Relaxed structures: Zr2NbMoC4

Films of Zr2NbMoC4 with (010) faces were cut to different thicknesses. Each has the bulk's composition, and bare surfaces. Indices refer to the conventional cell of the ordered crystal (C2/m). On the hexagonal axes of the simpler crystal in which Nb and Mo aren't told apart, (010) is of the type {11-20}. The in-plane lattice was held at the bulk's, and all atoms relaxed.

The (010) surface of Zr2NbMoC4 (C2/m), 4.8 Å film, relaxed in PBE:
24
Lattice="5.5645 0.0001 0 -1.8444 10.5668 0 0 0 16.2129" pbc="T T F"
C 1.691 1.123 6.478
C 0.041 4.046 6.533
C 3.679 6.521 6.533
C 2.03 9.444 6.478
Zr 3.799 2.694 6.559
Zr -0.078 7.873 6.559
Nb 1.86 5.283 6.715
Mo 0 0 6.786
Nb 2.782 0 8.106
C 4.622 1.328 8.106
Zr 0.978 2.634 8.106
C 2.848 3.988 8.106
Mo -0.922 5.283 8.106
C 0.872 6.579 8.106
Zr 2.742 7.933 8.106
C -0.901 9.239 8.106
Mo 0 0 9.427
Nb 1.86 5.283 9.498
C 1.691 1.123 9.735
Zr 3.799 2.694 9.654
C 0.041 4.046 9.68
C 3.679 6.521 9.68
Zr -0.078 7.873 9.654
C 2.03 9.444 9.735

The (010) surface of Zr2NbMoC4 (C2/m), 6.4 Å film, relaxed in PBE:
32
Lattice="5.5645 0.0001 0 -1.8444 10.5668 0 0 0 17.819" pbc="T T F"
C 1.669 1.113 6.526
Zr 3.756 2.695 6.542
C 0.037 4.055 6.524
C 3.683 6.512 6.524
Zr -0.036 7.872 6.542
C 2.051 9.454 6.526
Nb 1.86 5.283 6.732
Mo 0 0 6.919
Mo -0.922 5.283 7.93
Nb 2.782 0 7.981
C 2.811 4.014 8.035
C 0.909 6.553 8.035
C 4.593 1.333 8.067
Zr 0.939 2.648 8.063
Zr 2.781 7.919 8.063
C -0.873 9.233 8.067
C 1.831 1.27 9.784
Zr 3.703 2.635 9.756
C 0.05 3.95 9.752
Nb 1.86 5.283 9.838
C 3.671 6.617 9.752
Zr 0.017 7.932 9.756
C 1.889 9.297 9.784
Mo 0 0 9.889
Mo -0.922 5.283 10.9
Nb 2.782 0 11.087
C 4.605 1.228 11.295
Zr 0.886 2.589 11.277
C 2.973 4.171 11.293
C 0.747 6.396 11.293
Zr 2.834 7.978 11.277
C -0.885 9.338 11.295

The (010) surface of Zr2NbMoC4 (C2/m), 8.0 Å film, relaxed in PBE:
40
Lattice="5.5645 0.0001 0 -1.8444 10.5668 0 0 0 19.4252" pbc="T T F"
C 1.669 1.109 6.498
C 0.041 4.042 6.533
C 3.679 6.525 6.533
C 2.051 9.458 6.498
Zr 3.756 2.659 6.57
Zr -0.036 7.908 6.57
Nb 1.86 5.283 6.725
Mo 0 0 6.886
Mo -0.922 5.283 7.908
C 2.809 4.017 8.044
C 0.911 6.55 8.044
Nb 2.782 0 8.061
C 4.626 1.305 8.099
Zr 0.943 2.645 8.074
Zr 2.777 7.921 8.074
C -0.906 9.262 8.099
Mo 0 0 9.713
C 1.875 1.254 9.713
Zr 3.721 2.69 9.713
C 0.013 4.021 9.713
Nb 1.86 5.283 9.713
C 3.707 6.546 9.713
Zr -0.001 7.877 9.713
C 1.845 9.313 9.713
C 4.626 1.305 11.326
C -0.906 9.262 11.326
Nb 2.782 0 11.364
Zr 0.943 2.645 11.351
C 2.809 4.017 11.381
C 0.911 6.55 11.381
Zr 2.777 7.921 11.351
Mo -0.922 5.283 11.517
Mo 0 0 12.54
Nb 1.86 5.283 12.7
C 1.669 1.109 12.928
Zr 3.756 2.659 12.855
C 0.041 4.042 12.893
C 3.679 6.525 12.893
Zr -0.036 7.908 12.855
C 2.051 9.458 12.928
